Relaxed structures: NaLiAs2Se4

In NaLiAs2Se4, every As atom was replaced by P, Sb or Bi. Each began in the structure of NaLiAs2Se4, and the atoms and the lattice relaxed within its symmetry.

NaLiP2Se4 (Cm), held on the lattice of NaLiAs2Se4, relaxed in PBEsol (VASP):
{"group": "Cm", "cell": {"a": 5.592, "b": 5.485, "c": 11.721, "beta": 93.86}, "sites": [["Li", "2a", 0.2527, 0.5, 0.5025], ["Na", "2a", 0.2337, 0.5, 0.0056], ["P", "2a", 0.1757, 0, 0.7745], ["P", "2a", 0.2029, 0, 0.3038], ["Se", "2a", 0.2272, 0, 0.963], ["Se", "2a", 0.2594, 0, 0.4924], ["Se", "2a", 0.2658, 0.5, 0.7318], ["Se", "2a", 0.2891, 0.5, 0.2636]]}
